Relaxed structures: Au4Ag

A uniaxial stress strained Au4Ag along [010]. Positive strain is tensile. Indices refer to the conventional cell of the ordered crystal (C2/m). On the cubic axes of the simpler crystal in which Ag and Au aren't told apart, [010] is of the type <110>. The atoms and the rest of the lattice relaxed, so that the only stress is the imposed one.

Au4Ag (C2/m), +0.5% uniaxial strain along [010], relaxed in PBEsol (VASP):
{"group": "C2/m", "cell": {"a": 9.527, "b": 2.901, "c": 7.038, "beta": 119.59}, "sites": [["Ag", "2a", 0, 0, 0], ["Au", "4i", 0.1009, 0.5, 0.4002], ["Au", "4i", 0.1996, 0, 0.8015]]}

Au4Ag (C2/m), +1% uniaxial strain along [010], relaxed in PBEsol (VASP):
{"group": "C2/m", "cell": {"a": 9.523, "b": 2.916, "c": 7.028, "beta": 119.83}, "sites": [["Ag", "2a", 0, 0, 0], ["Au", "4i", 0.101, 0.5, 0.4003], ["Au", "4i", 0.1996, 0, 0.8015]]}

Au4Ag (C2/m), +1.5% uniaxial strain along [010], relaxed in PBEsol (VASP):
{"group": "C2/m", "cell": {"a": 9.518, "b": 2.93, "c": 7.018, "beta": 120.04}, "sites": [["Ag", "2a", 0, 0, 0], ["Au", "4i", 0.101, 0.5, 0.4004], ["Au", "4i", 0.1995, 0, 0.8015]]}

Au4Ag (C2/m), +1.5% uniaxial strain along [010], other dimensions held, relaxed in PBEsol (VASP):
{"group": "C2/m", "cell": {"a": 9.533, "b": 2.93, "c": 7.048, "beta": 119.36}, "sites": [["Ag", "2a", 0, 0, 0], ["Au", "4i", 0.1011, 0.5, 0.4005], ["Au", "4i", 0.1994, 0, 0.8016]]}
